Si3CSn2 (Cm)

This crystal was modelled from Si3GeSn2 (Cm; itself made from Si by substitution) by replacing Ge by C.

Method
We optimised the atoms and lattice with plane-wave PBEsol in VASP, keeping the symmetry. We then ran LAK (VASP) on the result. For comparison we relaxed it with the machine-learned potential MACE-MPA-0.

Computing times, on virtual CPUs of a shared server
Method | k-points | One run
PBEsol (VASP) | 9×7×9 | 2.8 min on 1 CPU
LAK (VASP) | 9×7×9 | 7.8 min on 1 CPU
MACE-MPA-0 | n/a | under 1 s on 1 CPU
One run is the wall time to compute the 6-atom cell from scratch, at fixed geometry with those k-points, plus any analysis of its bands, orbitals and charges, which differs between methods.

The cell's proportions changed by 31% as it relaxed. The density of states is a broadened average over interpolated bands, and can be 20% or more from the value at the Fermi level itself. The formation energy's elemental references include diamond-cubic C.

Structure
{"space_group": "Cm (No. 8)", "abc_angstrom": [13.626, 3.213, 5.684], "angles": [90, 111.82, 90], "sites": [["Si", "2a", 0.5354, 0, 0.2596], ["Si", "2a", 0.0247, 0, 0.5396], ["Si", "2a", 0.1472, 0, 0.956], ["C", "2a", 0.6408, 0, 0.1266], ["Sn", "2a", 0.8152, 0, 0.4444], ["Sn", "2a", 0.3366, 0, 0.9238]]}

Stability
At 0 K, MACE-MPA-0 finds no imaginary vibration in a supercell of 48 atoms. In PBEsol it is unstable against its elements.

Properties
Formation energy (eV/atom): PBEsol gives 0.292, MACE-MPA-0 gives 0.225
Volume per atom (Å³): PBEsol gives 19.25, MACE-MPA-0 gives 19.45
Bulk modulus (GPa): MACE-MPA-0 gives 70
Density of states within 0.4 eV of E_F (states/eV per atom): PBEsol gives 0.39, LAK gives 0.32

It has no band gap in PBEsol.